Crystal record: GaB5N3P3 (Amm2)

The starting structure is that of BN (P6_3/mmc), with 1/6 of the B replaced by Ga and 1/2 of the N replaced by P in one ordered arrangement.

How was it computed?
The geometry is from PBE+D3(BJ) (VASP, 520 eV cutoff) under symmetry constraints.

Computing times, on virtual CPUs of a shared server
Method | k-points | One run
PBE+D3(BJ) (VASP) | 5×7×7 | 3.9 min on 1 CPU
r2SCAN+rVV10 (VASP) | 5×7×7 | 7.7 min on 2 CPUs
One run is the wall time to compute the 12-atom cell from scratch, at fixed geometry with those k-points, plus any analysis of its bands, orbitals and charges, which differs between methods.

A machine-learned potential finds that this structure, once disturbed, distorts and gains at least 257 meV per atom. The density of states is a broadened average over interpolated bands, and can be 20% or more from the value at the Fermi level itself. The formation energy's elemental references include orthorhombic P.

Where are the atoms?
The crystal is orthorhombic (Amm2). Its primitive cell in fractional coordinates:
a, b, c = 6.7, 5.183, 5.183 Å; α, β, γ = 119.89°, 90°, 90°
B 0.5 0.9588 0.9588
B 0.5 0.3423 0.724
B 0 0.3707 0.6533
B 0.5 0.724 0.3423
B 0 0.6533 0.3707
N 0.5 0.6748 0.0065
N 0.5 0.0065 0.6748
N 0 0.6125 0.6125
P 0 0.9928 0.3708
P 0 0.3708 0.9928
P 0.5 0.3416 0.3416
Ga 0 0.9518 0.9518

What does the calculation predict?
Property | PBE+D3(BJ)
Formation energy (eV/atom) | −0.046
Volume per atom (Å³) | 13.00
Density of states within 0.4 eV of E_F (states/eV per atom) | 0.02

It has no band gap in PBE+D3(BJ), and the states at the Fermi level are mainly P p and B p. The tight-binding model GFN1-xTB disagrees on the volume per atom, giving 14.07 Å³.